Relaxed structures: YCd3

In YCd3, every Cd atom was replaced by Al or Ag. Each began in the structure of YCd3, and the atoms and the lattice relaxed within its symmetry.

YCd3 (Fm-3m), relaxed in PBE (VASP):
{"group": "Fm-3m", "cell": {"a": 7.195}, "sites": [["Cd", "4b", 0, 0, 0.5], ["Cd", "8c", 0.25, 0.25, 0.25], ["Y", "4a", 0, 0, 0]]}

YCd3 (Fm-3m), relaxed in WC (Quantum ESPRESSO):
{"group": "Fm-3m", "cell": {"a": 7.038}, "sites": [["Cd", "4b", 0, 0, 0.5], ["Cd", "8c", 0.25, 0.25, 0.25], ["Y", "4a", 0, 0, 0]]}

YAl3 (Fm-3m), unstable to distortion according to a learned potential, relaxed in PBE (VASP):
{"group": "Fm-3m", "cell": {"a": 6.846}, "sites": [["Al", "4b", 0, 0, 0.5], ["Al", "8c", 0.25, 0.25, 0.25], ["Y", "4a", 0, 0, 0]]}

YAl3 (Fm-3m), unstable to distortion according to a learned potential, relaxed in WC (Quantum ESPRESSO):
{"group": "Fm-3m", "cell": {"a": 6.784}, "sites": [["Al", "4b", 0, 0, 0.5], ["Al", "8c", 0.25, 0.25, 0.25], ["Y", "4a", 0, 0, 0]]}

YAg3 (Fm-3m), unstable to distortion according to a learned potential, relaxed in PBE (VASP):
{"group": "Fm-3m", "cell": {"a": 6.929}, "sites": [["Ag", "4b", 0, 0, 0.5], ["Ag", "8c", 0.25, 0.25, 0.25], ["Y", "4a", 0, 0, 0]]}

YAg3 (Fm-3m), unstable to distortion according to a learned potential, relaxed in WC (Quantum ESPRESSO):
{"group": "Fm-3m", "cell": {"a": 6.798}, "sites": [["Ag", "4b", 0, 0, 0.5], ["Ag", "8c", 0.25, 0.25, 0.25], ["Y", "4a", 0, 0, 0]]}

YAg3 (Fm-3m), held on the lattice of YCd3, relaxed in PBE (VASP):
{"group": "Fm-3m", "cell": {"a": 7.195}, "sites": [["Ag", "4b", 0, 0, 0.5], ["Ag", "8c", 0.25, 0.25, 0.25], ["Y", "4a", 0, 0, 0]]}

YAg3 (Fm-3m), held on the lattice of YCd3, relaxed in WC (Quantum ESPRESSO):
{"group": "Fm-3m", "cell": {"a": 7.036}, "sites": [["Ag", "4b", 0, 0, 0.5], ["Ag", "8c", 0.25, 0.25, 0.25], ["Y", "4a", 0, 0, 0]]}
